Relaxed structures: NbW3S3Se5

In NbW3S3Se5, one S atom in 9 (site 1 of 3) was replaced by N, P or Cl. All runs used one cell of 36 atoms, in which the atoms and the lattice relaxed.

NbW3S3Se5 (P3m1), relaxed in rVV10:
{"group": "P3m1", "cell": {"a": 3.34, "c": 25.588}, "sites": [["Nb", "1c", "2/3", "1/3", 0.1268], ["S", "1b", "1/3", "2/3", 0.0649], ["S", "1b", "1/3", "2/3", 0.1889], ["S", "1c", "2/3", "1/3", 0.4346], ["Se", "1b", "1/3", "2/3", 0.5552], ["Se", "1b", "1/3", "2/3", 0.688], ["Se", "1c", "2/3", "1/3", 0.3081], ["Se", "1c", "2/3", "1/3", 0.8125], ["Se", "1c", "2/3", "1/3", 0.9454], ["W", "1b", "1/3", "2/3", 0.3752], ["W", "1b", "1/3", "2/3", 0.8789], ["W", "1c", "2/3", "1/3", 0.6216]]}

NbW3S3Se5 (P3m1), relaxed in HSE06+D3(BJ):
{"group": "P3m1", "cell": {"a": 3.23, "c": 24.392}, "sites": [["Nb", "1c", "2/3", "1/3", 0.1265], ["S", "1b", "1/3", "2/3", 0.0623], ["S", "1b", "1/3", "2/3", 0.1908], ["S", "1c", "2/3", "1/3", 0.4373], ["Se", "1b", "1/3", "2/3", 0.5538], ["Se", "1b", "1/3", "2/3", 0.6906], ["Se", "1c", "2/3", "1/3", 0.3066], ["Se", "1c", "2/3", "1/3", 0.8097], ["Se", "1c", "2/3", "1/3", 0.9465], ["W", "1b", "1/3", "2/3", 0.3756], ["W", "1b", "1/3", "2/3", 0.878], ["W", "1c", "2/3", "1/3", 0.6222]]}

N substituting for S (site 1 of 3) in NbW3S3Se5 (P3m1), 1 in 9, relaxed in r2SCAN+D3(BJ):
{"group": "P31m", "cell": {"a": 5.682, "c": 25.369}, "sites": [["N", "1a", 0, 0, 0.5844], ["Nb", "1a", 0, 0, 0.8728], ["Nb", "2b", "1/3", "2/3", 0.873], ["S", "2b", "1/3", "2/3", 0.5635], ["S", "3c", 0, 0.3332, 0.9348], ["S", "3c", 0, 0.3339, 0.811], ["Se", "1a", 0, 0, 0.0557], ["Se", "1a", 0, 0, 0.1873], ["Se", "1a", 0, 0, 0.6942], ["Se", "2b", "1/3", "2/3", 0.0557], ["Se", "2b", "1/3", "2/3", 0.1873], ["Se", "2b", "1/3", "2/3", 0.6861], ["Se", "3c", 0, 0.3327, 0.4444], ["Se", "3c", 0, 0.3336, 0.3128], ["W", "1a", 0, 0, 0.3784], ["W", "2b", "1/3", "2/3", 0.3786], ["W", "3c", 0, 0.3126, 0.6217], ["W", "3c", 0, 0.3333, 0.1216]]}

N substituting for S (site 1 of 3) in NbW3S3Se5 (P3m1), 1 in 9, relaxed in rVV10:
{"group": "P31m", "cell": {"a": 5.768, "c": 25.576}, "sites": [["N", "1a", 0, 0, 0.5844], ["Nb", "1a", 0, 0, 0.8726], ["Nb", "2b", "1/3", "2/3", 0.8728], ["S", "2b", "1/3", "2/3", 0.563], ["S", "3c", 0, 0.3332, 0.9349], ["S", "3c", 0, 0.3339, 0.8105], ["Se", "1a", 0, 0, 0.0547], ["Se", "1a", 0, 0, 0.1879], ["Se", "1a", 0, 0, 0.6951], ["Se", "2b", "1/3", "2/3", 0.0547], ["Se", "2b", "1/3", "2/3", 0.1879], ["Se", "2b", "1/3", "2/3", 0.6868], ["Se", "3c", 0, 0.3326, 0.4456], ["Se", "3c", 0, 0.3336, 0.3123], ["W", "1a", 0, 0, 0.3787], ["W", "2b", "1/3", "2/3", 0.379], ["W", "3c", 0, 0.3128, 0.6215], ["W", "3c", 0, 0.3333, 0.1214]]}

N substituting for S (site 1 of 3) in NbW3S3Se5 (P3m1), 1 in 9, relaxed in HSE06+D3(BJ):
{"group": "P31m", "cell": {"a": 5.582, "c": 24.35}, "sites": [["N", "1a", 0, 0, 0.5816], ["Nb", "1a", 0, 0, 0.8731], ["Nb", "2b", "1/3", "2/3", 0.8733], ["S", "2b", "1/3", "2/3", 0.5606], ["S", "3c", 0, 0.3331, 0.9377], ["S", "3c", 0, 0.3341, 0.8088], ["Se", "1a", 0, 0, 0.0537], ["Se", "1a", 0, 0, 0.191], ["Se", "1a", 0, 0, 0.6961], ["Se", "2b", "1/3", "2/3", 0.0537], ["Se", "2b", "1/3", "2/3", 0.191], ["Se", "2b", "1/3", "2/3", 0.6887], ["Se", "3c", 0, 0.3322, 0.4464], ["Se", "3c", 0, 0.3337, 0.3091], ["W", "1a", 0, 0, 0.3775], ["W", "2b", "1/3", "2/3", 0.3778], ["W", "3c", 0, 0.3139, 0.6212], ["W", "3c", 0, 0.3333, 0.1224]]}

P substituting for S (site 1 of 3) in NbW3S3Se5 (P3m1), 1 in 9, relaxed in r2SCAN+D3(BJ):
{"group": "P31m", "cell": {"a": 5.711, "c": 25.277}, "sites": [["Nb", "1a", 0, 0, 0.873], ["Nb", "2b", "1/3", "2/3", 0.8729], ["P", "1a", 0, 0, 0.5642], ["S", "2b", "1/3", "2/3", 0.5643], ["S", "3c", 0, 0.3332, 0.8111], ["S", "3c", 0, 0.3334, 0.9349], ["Se", "1a", 0, 0, 0.0562], ["Se", "1a", 0, 0, 0.1878], ["Se", "1a", 0, 0, 0.6892], ["Se", "2b", "1/3", "2/3", 0.0562], ["Se", "2b", "1/3", "2/3", 0.1878], ["Se", "2b", "1/3", "2/3", 0.6895], ["Se", "3c", 0, 0.3322, 0.4454], ["Se", "3c", 0, 0.3336, 0.3138], ["W", "1a", 0, 0, 0.3795], ["W", "2b", "1/3", "2/3", 0.3797], ["W", "3c", 0, 0.3333, 0.122], ["W", "3c", 0, 0.3334, 0.6227]]}

P substituting for S (site 1 of 3) in NbW3S3Se5 (P3m1), 1 in 9, relaxed in rVV10:
{"group": "P31m", "cell": {"a": 5.798, "c": 25.517}, "sites": [["Nb", "1a", 0, 0, 0.8731], ["Nb", "2b", "1/3", "2/3", 0.873], ["P", "1a", 0, 0, 0.5643], ["S", "2b", "1/3", "2/3", 0.5644], ["S", "3c", 0, 0.3332, 0.811], ["S", "3c", 0, 0.3334, 0.9352], ["Se", "1a", 0, 0, 0.0551], ["Se", "1a", 0, 0, 0.1881], ["Se", "1a", 0, 0, 0.6905], ["Se", "2b", "1/3", "2/3", 0.0551], ["Se", "2b", "1/3", "2/3", 0.1881], ["Se", "2b", "1/3", "2/3", 0.6907], ["Se", "3c", 0, 0.3323, 0.4458], ["Se", "3c", 0, 0.3336, 0.3128], ["W", "1a", 0, 0, 0.3792], ["W", "2b", "1/3", "2/3", 0.3794], ["W", "3c", 0, 0.333, 0.6231], ["W", "3c", 0, 0.3333, 0.1216]]}

P substituting for S (site 1 of 3) in NbW3S3Se5 (P3m1), 1 in 9, relaxed in HSE06+D3(BJ):
{"group": "P31m", "cell": {"a": 5.605, "c": 24.294}, "sites": [["Nb", "1a", 0, 0, 0.8731], ["Nb", "2b", "1/3", "2/3", 0.873], ["P", "1a", 0, 0, 0.5609], ["S", "2b", "1/3", "2/3", 0.5614], ["S", "3c", 0, 0.3332, 0.8086], ["S", "3c", 0, 0.3334, 0.9375], ["Se", "1a", 0, 0, 0.0539], ["Se", "1a", 0, 0, 0.1911], ["Se", "1a", 0, 0, 0.6916], ["Se", "2b", "1/3", "2/3", 0.0539], ["Se", "2b", "1/3", "2/3", 0.1911], ["Se", "2b", "1/3", "2/3", 0.6921], ["Se", "3c", 0, 0.3314, 0.4478], ["Se", "3c", 0, 0.3339, 0.3106], ["W", "1a", 0, 0, 0.3789], ["W", "2b", "1/3", "2/3", 0.3793], ["W", "3c", 0, 0.3333, 0.1226], ["W", "3c", 0, 0.3338, 0.6224]]}

Cl substituting for S (site 1 of 3) in NbW3S3Se5 (P3m1), 1 in 9, relaxed in r2SCAN+D3(BJ):
{"group": "P31m", "cell": {"a": 5.7, "c": 25.255}, "sites": [["Cl", "1a", 0, 0, 0.5667], ["Nb", "1a", 0, 0, 0.8713], ["Nb", "2b", "1/3", "2/3", 0.8713], ["S", "2b", "1/3", "2/3", 0.5685], ["S", "3c", 0, 0.3332, 0.809], ["S", "3c", 0, 0.3334, 0.9329], ["Se", "1a", 0, 0, 0.054], ["Se", "1a", 0, 0, 0.186], ["Se", "1a", 0, 0, 0.6926], ["Se", "2b", "1/3", "2/3", 0.054], ["Se", "2b", "1/3", "2/3", 0.186], ["Se", "2b", "1/3", "2/3", 0.6966], ["Se", "3c", 0, 0.3334, 0.3123], ["Se", "3c", 0, 0.3334, 0.4442], ["W", "1a", 0, 0, 0.3783], ["W", "2b", "1/3", "2/3", 0.3784], ["W", "3c", 0, 0.3333, 0.1201], ["W", "3c", 0, 0.3468, 0.6286]]}

Cl substituting for S (site 1 of 3) in NbW3S3Se5 (P3m1), 1 in 9, relaxed in rVV10:
{"group": "P31m", "cell": {"a": 5.786, "c": 25.488}, "sites": [["Cl", "1a", 0, 0, 0.5657], ["Nb", "1a", 0, 0, 0.8715], ["Nb", "2b", "1/3", "2/3", 0.8715], ["S", "2b", "1/3", "2/3", 0.5676], ["S", "3c", 0, 0.3332, 0.809], ["S", "3c", 0, 0.3334, 0.9333], ["Se", "1a", 0, 0, 0.0533], ["Se", "1a", 0, 0, 0.1867], ["Se", "1a", 0, 0, 0.6927], ["Se", "2b", "1/3", "2/3", 0.0533], ["Se", "2b", "1/3", "2/3", 0.1867], ["Se", "2b", "1/3", "2/3", 0.6973], ["Se", "3c", 0, 0.3334, 0.3117], ["Se", "3c", 0, 0.3334, 0.4451], ["W", "1a", 0, 0, 0.3785], ["W", "2b", "1/3", "2/3", 0.3785], ["W", "3c", 0, 0.3333, 0.12], ["W", "3c", 0, 0.3484, 0.6283]]}

Cl substituting for S (site 1 of 3) in NbW3S3Se5 (P3m1), 1 in 9, relaxed in HSE06+D3(BJ):
{"group": "P31m", "cell": {"a": 5.594, "c": 24.283}, "sites": [["Cl", "1a", 0, 0, 0.5644], ["Nb", "1a", 0, 0, 0.8716], ["Nb", "2b", "1/3", "2/3", 0.8715], ["S", "2b", "1/3", "2/3", 0.5658], ["S", "3c", 0, 0.3333, 0.8068], ["S", "3c", 0, 0.3334, 0.9355], ["Se", "1a", 0, 0, 0.0515], ["Se", "1a", 0, 0, 0.1891], ["Se", "1a", 0, 0, 0.6964], ["Se", "2b", "1/3", "2/3", 0.0515], ["Se", "2b", "1/3", "2/3", 0.1891], ["Se", "2b", "1/3", "2/3", 0.6991], ["Se", "3c", 0, 0.3334, 0.3089], ["Se", "3c", 0, 0.3335, 0.4465], ["W", "1a", 0, 0, 0.3778], ["W", "2b", "1/3", "2/3", 0.3778], ["W", "3c", 0, 0.3333, 0.1204], ["W", "3c", 0, 0.3426, 0.6284]]}
